Relaxed structures: GaAlBP3

In GaAlBP3, one P atom in 27 (next to 1 B) was replaced by S, As or Te. All runs used one cell of 54 atoms, in which the atoms and the lattice relaxed.

S substituting for P (next to 1 B) in GaAlBP3 (P3m1), 1 in 27, relaxed in r2SCAN:
{"group": "R3m", "cell": {"a": 10.912, "c": 27.352}, "sites": [["Al", "9b", 0.1069, 0.5534, 0.558], ["Al", "9b", 0.1107, 0.2214, 0.5585], ["Al", "9b", 0.111, 0.222, 0.2256], ["B", "3a", 0, 0, 0.0006], ["B", "3a", 0, 0, 0.3317], ["B", "3a", 0, 0, 0.6651], ["B", "18c", 0.001, 0.3336, 0.9985], ["Ga", "9b", 0.221, 0.1105, 0.1067], ["Ga", "9b", 0.2217, 0.4434, 0.4394], ["Ga", "9b", 0.2222, 0.1111, 0.4396], ["P", "3a", 0, 0, 0.2596], ["P", "3a", 0, 0, 0.5929], ["P", "9b", 0.1105, 0.5553, 0.8066], ["P", "9b", 0.1107, 0.2213, 0.8061], ["P", "9b", 0.111, 0.222, 0.473], ["P", "9b", 0.2217, 0.1108, 0.0206], ["P", "9b", 0.2221, 0.4442, 0.0207], ["P", "9b", 0.2221, 0.4443, 0.3538], ["P", "18c", 0.0014, 0.3339, 0.593], ["S", "3a", 0, 0, 0.9256]]}

S substituting for P (next to 1 B) in GaAlBP3 (P3m1), 1 in 27, relaxed in PBEsol:
{"group": "R3m", "cell": {"a": 10.836, "c": 27.385}, "sites": [["Al", "9b", 0.22, 0.44, 0.7755], ["Al", "9b", 0.2212, 0.1106, 0.4417], ["Al", "9b", 0.2219, 0.111, 0.7747], ["B", "3a", 0, 0, 0.3346], ["B", "3a", 0, 0, 0.6679], ["B", "3a", 0, 0, 0.9999], ["B", "18c", 0.0003, 0.334, 0.3345], ["Ga", "9b", 0.1101, 0.5551, 0.8944], ["Ga", "9b", 0.1105, 0.221, 0.8937], ["Ga", "9b", 0.111, 0.2221, 0.5609], ["P", "3a", 0, 0, 0.4064], ["P", "3a", 0, 0, 0.7397], ["P", "9b", 0.111, 0.5555, 0.9798], ["P", "9b", 0.1111, 0.5555, 0.313], ["P", "9b", 0.1111, 0.2222, 0.9797], ["P", "9b", 0.2213, 0.1107, 0.1939], ["P", "9b", 0.2218, 0.4437, 0.5267], ["P", "9b", 0.2219, 0.111, 0.527], ["P", "18c", 0.0003, 0.3347, 0.7397], ["S", "3a", 0, 0, 0.0735]]}

As substituting for P (next to 1 B) in GaAlBP3 (P3m1), 1 in 27, relaxed in r2SCAN:
{"group": "R3m", "cell": {"a": 10.962, "c": 27.354}, "sites": [["Al", "9b", 0.105, 0.5525, 0.5578], ["Al", "9b", 0.111, 0.5555, 0.2257], ["Al", "9b", 0.111, 0.5555, 0.8924], ["As", "3a", 0, 0, 0.9247], ["B", "3a", 0, 0, 0.0001], ["B", "3a", 0, 0, 0.3317], ["B", "3a", 0, 0, 0.6649], ["B", "18c", 0.0006, 0.3334, 0.9983], ["Ga", "9b", 0.2218, 0.1109, 0.1065], ["Ga", "9b", 0.222, 0.444, 0.4399], ["Ga", "9b", 0.2221, 0.4443, 0.1067], ["P", "3a", 0, 0, 0.2594], ["P", "3a", 0, 0, 0.5926], ["P", "9b", 0.1105, 0.5553, 0.4723], ["P", "9b", 0.1111, 0.2221, 0.473], ["P", "9b", 0.1111, 0.2221, 0.1398], ["P", "9b", 0.2215, 0.1108, 0.021], ["P", "9b", 0.2221, 0.4442, 0.3541], ["P", "9b", 0.2222, 0.1111, 0.3541], ["P", "18c", 0.0008, 0.3335, 0.2594]]}

As substituting for P (next to 1 B) in GaAlBP3 (P3m1), 1 in 27, relaxed in PBEsol:
{"group": "R3m", "cell": {"a": 10.901, "c": 27.347}, "sites": [["Al", "9b", 0.1045, 0.5523, 0.5576], ["Al", "9b", 0.111, 0.5555, 0.2256], ["Al", "9b", 0.111, 0.5555, 0.8924], ["As", "3a", 0, 0, 0.9251], ["B", "3a", 0, 0, 0.0003], ["B", "3a", 0, 0, 0.332], ["B", "3a", 0, 0, 0.6653], ["B", "18c", 0.0005, 0.3333, 0.9987], ["Ga", "9b", 0.2217, 0.1109, 0.1061], ["Ga", "9b", 0.222, 0.4439, 0.4394], ["Ga", "9b", 0.2221, 0.4443, 0.1063], ["P", "3a", 0, 0, 0.26], ["P", "3a", 0, 0, 0.5932], ["P", "9b", 0.1105, 0.5552, 0.4722], ["P", "9b", 0.1111, 0.2221, 0.473], ["P", "9b", 0.1111, 0.2221, 0.1398], ["P", "9b", 0.2215, 0.1108, 0.0207], ["P", "9b", 0.2221, 0.4443, 0.3538], ["P", "9b", 0.2222, 0.4444, 0.0205], ["P", "18c", 0.0008, 0.3335, 0.26]]}

Te substituting for P (next to 1 B) in GaAlBP3 (P3m1), 1 in 27, relaxed in r2SCAN:
{"group": "R3m", "cell": {"a": 10.988, "c": 27.459}, "sites": [["Al", "9b", 0.2084, 0.4169, 0.7788], ["Al", "9b", 0.2216, 0.1108, 0.441], ["Al", "9b", 0.222, 0.111, 0.7738], ["B", "3a", 0, 0, 0.3349], ["B", "3a", 0, 0, 0.6681], ["B", "3a", 0, 0, 0.995], ["B", "18c", 0.001, 0.3359, 0.3345], ["Ga", "9b", 0.1084, 0.5542, 0.8939], ["Ga", "9b", 0.1099, 0.2198, 0.8935], ["Ga", "9b", 0.1108, 0.5554, 0.2266], ["P", "3a", 0, 0, 0.407], ["P", "3a", 0, 0, 0.7401], ["P", "9b", 0.1098, 0.5549, 0.9794], ["P", "9b", 0.1104, 0.2207, 0.9785], ["P", "9b", 0.111, 0.222, 0.6457], ["P", "9b", 0.2215, 0.1108, 0.5267], ["P", "9b", 0.2216, 0.4433, 0.8626], ["P", "9b", 0.2221, 0.4441, 0.5264], ["P", "18c", 0.0012, 0.332, 0.4066], ["Te", "3a", 0, 0, 0.078]]}

Te substituting for P (next to 1 B) in GaAlBP3 (P3m1), 1 in 27, relaxed in PBEsol:
{"group": "R3m", "cell": {"a": 10.895, "c": 27.512}, "sites": [["Al", "9b", 0.2072, 0.4143, 0.7792], ["Al", "9b", 0.2214, 0.1107, 0.4413], ["Al", "9b", 0.222, 0.111, 0.7739], ["B", "3a", 0, 0, 0.3346], ["B", "3a", 0, 0, 0.6677], ["B", "3a", 0, 0, 0.996], ["B", "18c", 0.0007, 0.3352, 0.3342], ["Ga", "9b", 0.1081, 0.554, 0.8943], ["Ga", "9b", 0.1097, 0.2194, 0.894], ["Ga", "9b", 0.1106, 0.5553, 0.2271], ["P", "3a", 0, 0, 0.4062], ["P", "3a", 0, 0, 0.7392], ["P", "9b", 0.1101, 0.555, 0.9795], ["P", "9b", 0.1105, 0.2209, 0.9789], ["P", "9b", 0.1109, 0.2219, 0.6459], ["P", "9b", 0.2212, 0.1106, 0.5266], ["P", "9b", 0.2217, 0.4433, 0.8627], ["P", "9b", 0.222, 0.444, 0.5261], ["P", "18c", 0.0009, 0.3314, 0.4058], ["Te", "3a", 0, 0, 0.0784]]}
